Relaxed structures: Sc3Co2Ga

A uniaxial stress strained Sc3Co2Ga along [001]. Positive strain is tensile. Indices refer to the conventional cell of the ordered crystal (P4/mmm). The atoms and the rest of the lattice relaxed, so that the only stress is the imposed one.

Sc3Co2Ga (P4/mmm), spin-polarized, relaxed in HSE06:
{"group": "P4/mmm", "cell": {"a": 3.243, "c": 9.887}, "sites": [["Co", "2h", 0.5, 0.5, 0.1681], ["Ga", "1d", 0.5, 0.5, 0.5], ["Sc", "1a", 0, 0, 0], ["Sc", "2g", 0, 0, 0.3173]]}

Sc3Co2Ga (P4/mmm), -1.2% uniaxial strain along [001], spin-polarized, relaxed in r2SCAN:
{"group": "P4/mmm", "cell": {"a": 3.208, "c": 9.711}, "sites": [["Co", "2h", 0.5, 0.5, 0.1669], ["Ga", "1d", 0.5, 0.5, 0.5], ["Sc", "1a", 0, 0, 0], ["Sc", "2g", 0, 0, 0.3153]]}

Sc3Co2Ga (P4/mmm), -1.2% uniaxial strain along [001], spin-polarized, relaxed in PBEsol:
{"group": "P4/mmm", "cell": {"a": 3.15, "c": 9.529}, "sites": [["Co", "2h", 0.5, 0.5, 0.1625], ["Ga", "1d", 0.5, 0.5, 0.5], ["Sc", "1a", 0, 0, 0], ["Sc", "2g", 0, 0, 0.3136]]}

Sc3Co2Ga (P4/mmm), -1.2% uniaxial strain along [001], spin-polarized, relaxed in HSE06:
{"group": "P4/mmm", "cell": {"a": 3.254, "c": 9.767}, "sites": [["Co", "2h", 0.5, 0.5, 0.1689], ["Ga", "1d", 0.5, 0.5, 0.5], ["Sc", "1a", 0, 0, 0], ["Sc", "2g", 0, 0, 0.3179]]}

Sc3Co2Ga (P4/mmm), -2.4% uniaxial strain along [001], spin-polarized, relaxed in r2SCAN:
{"group": "P4/mmm", "cell": {"a": 3.221, "c": 9.593}, "sites": [["Co", "2h", 0.5, 0.5, 0.1676], ["Ga", "1d", 0.5, 0.5, 0.5], ["Sc", "1a", 0, 0, 0], ["Sc", "2g", 0, 0, 0.3164]]}

Sc3Co2Ga (P4/mmm), -2.4% uniaxial strain along [001], spin-polarized, relaxed in PBEsol:
{"group": "P4/mmm", "cell": {"a": 3.162, "c": 9.414}, "sites": [["Co", "2h", 0.5, 0.5, 0.1632], ["Ga", "1d", 0.5, 0.5, 0.5], ["Sc", "1a", 0, 0, 0], ["Sc", "2g", 0, 0, 0.3149]]}

Sc3Co2Ga (P4/mmm), -2.4% uniaxial strain along [001], spin-polarized, relaxed in HSE06:
{"group": "P4/mmm", "cell": {"a": 3.266, "c": 9.648}, "sites": [["Co", "2h", 0.5, 0.5, 0.1698], ["Ga", "1d", 0.5, 0.5, 0.5], ["Sc", "1a", 0, 0, 0], ["Sc", "2g", 0, 0, 0.3184]]}

Sc3Co2Ga (P4/mmm), -3.6% uniaxial strain along [001], spin-polarized, relaxed in r2SCAN:
{"group": "P4/mmm", "cell": {"a": 3.235, "c": 9.476}, "sites": [["Co", "2h", 0.5, 0.5, 0.1679], ["Ga", "1d", 0.5, 0.5, 0.5], ["Sc", "1a", 0, 0, 0], ["Sc", "2g", 0, 0, 0.3176]]}

Sc3Co2Ga (P4/mmm), -3.6% uniaxial strain along [001], spin-polarized, relaxed in PBEsol:
{"group": "P4/mmm", "cell": {"a": 3.174, "c": 9.298}, "sites": [["Co", "2h", 0.5, 0.5, 0.1638], ["Ga", "1d", 0.5, 0.5, 0.5], ["Sc", "1a", 0, 0, 0], ["Sc", "2g", 0, 0, 0.3163]]}

Sc3Co2Ga (P4/mmm), -3.6% uniaxial strain along [001], spin-polarized, relaxed in HSE06:
{"group": "P4/mmm", "cell": {"a": 3.278, "c": 9.529}, "sites": [["Co", "2h", 0.5, 0.5, 0.1707], ["Ga", "1d", 0.5, 0.5, 0.5], ["Sc", "1a", 0, 0, 0], ["Sc", "2g", 0, 0, 0.319]]}

Sc3Co2Ga (P4/mmm), -3.6% uniaxial strain along [001], other dimensions held, spin-polarized, relaxed in r2SCAN:
{"group": "P4/mmm", "cell": {"a": 3.197, "c": 9.476}, "sites": [["Co", "2h", 0.5, 0.5, 0.1671], ["Ga", "1d", 0.5, 0.5, 0.5], ["Sc", "1a", 0, 0, 0], ["Sc", "2g", 0, 0, 0.317]]}

Sc3Co2Ga (P4/mmm), -3.6% uniaxial strain along [001], other dimensions held, spin-polarized, relaxed in PBEsol:
{"group": "P4/mmm", "cell": {"a": 3.137, "c": 9.298}, "sites": [["Co", "2h", 0.5, 0.5, 0.1631], ["Ga", "1d", 0.5, 0.5, 0.5], ["Sc", "1a", 0, 0, 0], ["Sc", "2g", 0, 0, 0.3159]]}

Sc3Co2Ga (P4/mmm), -3.6% uniaxial strain along [001], other dimensions held, spin-polarized, relaxed in HSE06:
{"group": "P4/mmm", "cell": {"a": 3.244, "c": 9.529}, "sites": [["Co", "2h", 0.5, 0.5, 0.1699], ["Ga", "1d", 0.5, 0.5, 0.5], ["Sc", "1a", 0, 0, 0], ["Sc", "2g", 0, 0, 0.3186]]}
